Relaxed structures: C8H12S4

Hydrostatic pressure was applied to C8H12S4. The atoms and the lattice relaxed at each pressure.

C8H12S4 (P-1), at 0.5 GPa, relaxed in HSE06+D3 (VASP):
{"group": "P-1", "cell": {"a": 6.482, "b": 6.631, "c": 6.899, "alpha": 96.89, "beta": 116.32, "gamma": 95.21}, "sites": [["C", "2i", 0.0708, 0.7029, 0.9737], ["C", "2i", 0.1586, 0.6964, 0.3631], ["C", "2i", 0.1821, 0.3874, 0.1236], ["C", "2i", 0.2246, 0.6258, 0.1807], ["H", "2i", 0.0217, 0.3643, 0.6811], ["H", "2i", 0.1847, 0.8639, 0.4004], ["H", "2i", 0.2492, 0.3435, 0.0071], ["H", "2i", 0.2698, 0.6404, 0.5113], ["H", "2i", 0.2807, 0.3257, 0.2715], ["H", "2i", 0.4998, 0.8474, 0.1426], ["S", "2i", 0.159, 0.8635, 0.8584], ["S", "2i", 0.4661, 0.2857, 0.7157]]}

C8H12S4 (P-1), at 0.5 GPa, relaxed in rVV10 (our DFT code):
{"group": "P-1", "cell": {"a": 6.482, "b": 6.559, "c": 6.78, "alpha": 97.1, "beta": 116.66, "gamma": 95.32}, "sites": [["C", "2i", 0.0696, 0.7079, 0.9752], ["C", "2i", 0.1712, 0.6965, 0.3775], ["C", "2i", 0.1855, 0.3835, 0.1208], ["C", "2i", 0.2297, 0.6277, 0.1841], ["H", "2i", 0.0102, 0.3657, 0.6659], ["H", "2i", 0.1994, 0.8671, 0.4194], ["H", "2i", 0.2486, 0.3418, 0.9973], ["H", "2i", 0.2864, 0.6372, 0.5268], ["H", "2i", 0.2892, 0.3199, 0.2707], ["H", "2i", 0.497, 0.1497, 0.8662], ["S", "2i", 0.1548, 0.8734, 0.8537], ["S", "2i", 0.4546, 0.2793, 0.7122]]}

C8H12S4 (P-1), at 0.5 GPa, relaxed in r2SCAN+D3(BJ) (our DFT code):
{"group": "P-1", "cell": {"a": 6.481, "b": 6.519, "c": 6.814, "alpha": 97.23, "beta": 116.4, "gamma": 95.28}, "sites": [["C", "2i", 0.0706, 0.7075, 0.9766], ["C", "2i", 0.1663, 0.6932, 0.3725], ["C", "2i", 0.1827, 0.3823, 0.1179], ["C", "2i", 0.2275, 0.6264, 0.1828], ["H", "2i", 0.0132, 0.3709, 0.6709], ["H", "2i", 0.1924, 0.8635, 0.4144], ["H", "2i", 0.245, 0.3415, 0.9953], ["H", "2i", 0.2807, 0.6343, 0.5193], ["H", "2i", 0.2848, 0.3181, 0.265], ["H", "2i", 0.4947, 0.8428, 0.1271], ["S", "2i", 0.1585, 0.8699, 0.8568], ["S", "2i", 0.4614, 0.2802, 0.7148]]}

C8H12S4 (P-1), at 1 GPa, relaxed in HSE06+D3 (VASP):
{"group": "P-1", "cell": {"a": 6.421, "b": 6.471, "c": 6.882, "alpha": 97.69, "beta": 116.68, "gamma": 94.24}, "sites": [["C", "2i", 0.0716, 0.7058, 0.975], ["C", "2i", 0.1626, 0.6999, 0.3672], ["C", "2i", 0.1842, 0.3822, 0.1221], ["C", "2i", 0.2277, 0.6267, 0.183], ["H", "2i", 0.0192, 0.361, 0.6774], ["H", "2i", 0.1889, 0.8715, 0.4067], ["H", "2i", 0.25, 0.3369, 0.0035], ["H", "2i", 0.2758, 0.6415, 0.5152], ["H", "2i", 0.2851, 0.3177, 0.2695], ["H", "2i", 0.4966, 0.1575, 0.862], ["S", "2i", 0.1613, 0.8624, 0.856], ["S", "2i", 0.4603, 0.2846, 0.7119]]}

C8H12S4 (P-1), at 1 GPa, relaxed in rVV10 (our DFT code):
{"group": "P-1", "cell": {"a": 6.384, "b": 6.41, "c": 6.836, "alpha": 116.99, "beta": 97.86, "gamma": 93.59}, "sites": [["C", "2i", 0.2905, 0.9302, 0.0258], ["C", "2i", 0.298, 0.8303, 0.6249], ["C", "2i", 0.3719, 0.7692, 0.8155], ["C", "2i", 0.3774, 0.1878, 0.1216], ["H", "2i", 0.1231, 0.8026, 0.5827], ["H", "2i", 0.156, 0.4943, 0.8686], ["H", "2i", 0.3115, 0.2927, 0.271], ["H", "2i", 0.3322, 0.2521, 0.9994], ["H", "2i", 0.3581, 0.0135, 0.6695], ["H", "2i", 0.3604, 0.7146, 0.4763], ["S", "2i", 0.1343, 0.842, 0.1527], ["S", "2i", 0.2818, 0.4509, 0.7097]]}

C8H12S4 (P-1), at 1 GPa, relaxed in r2SCAN+D3(BJ) (our DFT code):
{"group": "P-1", "cell": {"a": 6.362, "b": 6.409, "c": 6.834, "alpha": 116.77, "beta": 97.86, "gamma": 93.87}, "sites": [["C", "2i", 0.2908, 0.9294, 0.0242], ["C", "2i", 0.3019, 0.8322, 0.6273], ["C", "2i", 0.373, 0.7704, 0.8164], ["C", "2i", 0.377, 0.1854, 0.1183], ["H", "2i", 0.1277, 0.8057, 0.5845], ["H", "2i", 0.1628, 0.5028, 0.8768], ["H", "2i", 0.3105, 0.2894, 0.2654], ["H", "2i", 0.3334, 0.2478, 0.9955], ["H", "2i", 0.364, 0.7166, 0.4807], ["H", "2i", 0.3641, 0.0135, 0.6712], ["S", "2i", 0.1355, 0.8399, 0.1494], ["S", "2i", 0.2817, 0.4567, 0.7131]]}
